Relaxed structures: TiSi2TaC4

One point defect at a time was put into TiSi2TaC4: Ta vacancy; O interstitial. The perfect cell has 32 atoms. Its lattice was held, and the atoms relaxed.

A neutral Ta vacancy in TiSi2TaC4 (P3m1), 32-atom cell, relaxed in PBE (VASP):
{"group": "P3m1", "cell": {"a": 6.412, "c": 10.91}, "sites": [["C", "1a", 0, 0, 0.2222], ["C", "1b", "1/3", "2/3", 0.0095], ["C", "1b", "1/3", "2/3", 0.5205], ["C", "1c", "2/3", "1/3", 0.7458], ["C", "3d", 0.1657, 0.3314, 0.7439], ["C", "3d", 0.3338, 0.1669, 0.0078], ["C", "3d", 0.348, 0.174, 0.5153], ["C", "3d", 0.5009, 0.0018, 0.2391], ["Si", "1b", "1/3", "2/3", 0.184], ["Si", "1b", "1/3", "2/3", 0.6976], ["Si", "3d", 0.3323, 0.1662, 0.1837], ["Si", "3d", 0.3346, 0.1673, 0.6901], ["Ta", "3d", 0.5003, 0.0005, 0.4367], ["Ti", "1c", "2/3", "1/3", 0.936], ["Ti", "3d", 0.1662, 0.3324, 0.9362]]}

A neutral O interstitial in TiSi2TaC4 (P3m1), 32-atom cell, relaxed in PBE (VASP):
{"group": "P3m1", "cell": {"a": 6.412, "c": 10.91}, "sites": [["C", "1a", 0, 0, 0.5198], ["C", "1a", 0, 0, 0.9996], ["C", "1b", "1/3", "2/3", 0.7444], ["C", "1c", "2/3", "1/3", 0.2362], ["C", "3d", 0.0001, 0.5001, 0.0057], ["C", "3d", 0.1606, 0.3212, 0.2307], ["C", "3d", 0.3324, 0.1662, 0.7451], ["C", "3d", 0.5054, 0.0109, 0.5218], ["O", "1b", "1/3", "2/3", 0.3625], ["Si", "1a", 0, 0, 0.1733], ["Si", "1a", 0, 0, 0.6948], ["Si", "3d", 0.0003, 0.5002, 0.1793], ["Si", "3d", 0.5008, 0.0015, 0.6967], ["Ta", "1c", "2/3", "1/3", 0.4331], ["Ta", "3d", 0.1685, 0.337, 0.433], ["Ti", "1b", "1/3", "2/3", 0.9367], ["Ti", "3d", 0.334, 0.167, 0.9355]]}
